Relaxed structures: Au2N4TeSe

The Se and Te atoms of Au2N4TeSe were arranged in different patterns on the sites that they share. All patterns used one cell of 16 atoms with 4 of these sites, and the atoms and the lattice relaxed.

Au2N4TeSe (P1), relaxed in rev-vdW-DF2 (Quantum ESPRESSO) (doubtful: two programs disagree under rev-vdW-DF2):
16
Lattice="3.7934 6.3347 -0.0541 3.8625 -6.4183 -0.1411 3.5693 -1.1801 -8.3934" pbc="T T T"
Au 9.32 -4.368 -8.508
Au 5.492 -4.326 -8.41
Au 7.387 -1.31 -8.395
Au 7.353 5.067 -8.352
Se 9.326 -2.357 -7.128
Se 5.498 -2.315 -7.03
N 7.729 0.583 -5.419
N 3.901 0.625 -5.321
N 6.988 -5.083 -5.108
N 6.954 1.293 -5.065
N 4.282 -2.567 -3.541
N 7.353 -1.818 -3.461
N 4.247 3.809 -3.497
N 3.525 -1.776 -3.364
Te 5.707 1.016 -1.497
Te 1.879 1.058 -1.399

Au2N4TeSe (P1), relaxed in HSE06+D3 (VASP):
16
Lattice="3.8088 6.4805 -0.0394 3.7971 -6.5191 -0.1333 3.5097 -1.1845 -8.526" pbc="T T T"
Au 9.203 -4.412 -8.631
Au 5.4 -4.392 -8.545
Au 7.304 -1.278 -8.53
Au 7.31 5.222 -8.483
Se 9.229 -2.365 -7.336
Se 5.426 -2.346 -7.249
N 7.611 0.634 -5.486
N 3.808 0.653 -5.399
N 6.872 -5.152 -5.122
N 6.878 1.348 -5.075
N 4.247 -2.583 -3.651
N 4.253 3.917 -3.604
N 7.334 -1.815 -3.451
N 3.531 -1.796 -3.365
Te 5.671 1.096 -1.4
Te 1.868 1.115 -1.313

Au2N4TeSe (P-1), P-1 order with 100% unlike pairs, relaxed in rev-vdW-DF2 (Quantum ESPRESSO) (doubtful: two programs disagree under rev-vdW-DF2):
{"group": "P-1", "cell": {"a": 7.302, "b": 7.428, "c": 9.338, "alpha": 108.07, "beta": 94.76, "gamma": 117.64}, "sites": [["Au", "1a", 0, 0, 0], ["Au", "1c", 0, 0.5, 0], ["Au", "1d", 0.5, 0, 0], ["Au", "1e", 0.5, 0.5, 0], ["N", "2i", 0.2026, 0.4132, 0.6304], ["N", "2i", 0.2147, 0.5506, 0.6], ["N", "2i", 0.2736, 0.9609, 0.4262], ["N", "2i", 0.3092, 0.0993, 0.3893], ["Se", "2i", 0.2828, 0.0871, 0.8544], ["Te", "2i", 0.2304, 0.4352, 0.1835]]}

Au2N4TeSe (P-1), P-1 order with 100% unlike pairs, relaxed in HSE06+D3 (VASP):
{"group": "P-1", "cell": {"a": 7.458, "b": 7.501, "c": 9.351, "alpha": 107.15, "beta": 94.26, "gamma": 119.08}, "sites": [["Au", "1a", 0, 0, 0], ["Au", "1c", 0, 0.5, 0], ["Au", "1d", 0.5, 0, 0], ["Au", "1e", 0.5, 0.5, 0], ["N", "2i", 0.2061, 0.4135, 0.6278], ["N", "2i", 0.2146, 0.5491, 0.5987], ["N", "2i", 0.2749, 0.961, 0.4283], ["N", "2i", 0.3053, 0.0918, 0.3846], ["Se", "2i", 0.2886, 0.0925, 0.8656], ["Te", "2i", 0.2233, 0.4285, 0.1708]]}

Au2N4TeSe (P-1), P-1 order with 67% unlike pairs, relaxed in r2SCAN+D3(BJ) (VASP):
{"group": "P-1", "cell": {"a": 7.301, "b": 7.477, "c": 8.902, "alpha": 95.7, "beta": 109.22, "gamma": 118.14}, "sites": [["Au", "2i", 0.2531, 0.741, 0.9957], ["Au", "2i", 0.2602, 0.2593, 0.9997], ["N", "2i", 0.1499, 0.8242, 0.5913], ["N", "2i", 0.2016, 0.9932, 0.6209], ["N", "2i", 0.2867, 0.4943, 0.3787], ["N", "2i", 0.3547, 0.6669, 0.4035], ["Se", "2i", 0.3118, 0.5134, 0.8295], ["Te", "2i", 0.1911, 0.982, 0.1697]]}

Au2N4TeSe (P-1), P-1 order with 67% unlike pairs, relaxed in rev-vdW-DF2 (VASP):
{"group": "P-1", "cell": {"a": 7.311, "b": 7.443, "c": 9.192, "alpha": 109.08, "beta": 95.42, "gamma": 117.55}, "sites": [["Au", "2i", 0.2398, 0.2405, 0.9997], ["Au", "2i", 0.2423, 0.755, 0.9961], ["N", "2i", 0.0421, 0.714, 0.4155], ["N", "2i", 0.0632, 0.8519, 0.3824], ["N", "2i", 0.4303, 0.639, 0.6216], ["N", "2i", 0.4657, 0.7826, 0.5916], ["Se", "2i", 0.0192, 0.8222, 0.8319], ["Te", "2i", 0.4768, 0.6817, 0.1677]]}

Au2N4TeSe (P-1), P-1 order with 67% unlike pairs, relaxed in HSE06+D3 (VASP):
{"group": "P-1", "cell": {"a": 7.513, "b": 7.547, "c": 9.284, "alpha": 108.43, "beta": 94.89, "gamma": 119.15}, "sites": [["Au", "2i", 0.2389, 0.2391, 0.9998], ["Au", "2i", 0.2433, 0.7527, 0.9958], ["N", "2i", 0.0479, 0.7244, 0.4188], ["N", "2i", 0.0664, 0.8555, 0.3809], ["N", "2i", 0.4281, 0.6364, 0.6215], ["N", "2i", 0.4594, 0.7756, 0.5896], ["Se", "2i", 0.0265, 0.8255, 0.8455], ["Te", "2i", 0.4719, 0.6753, 0.154]]}
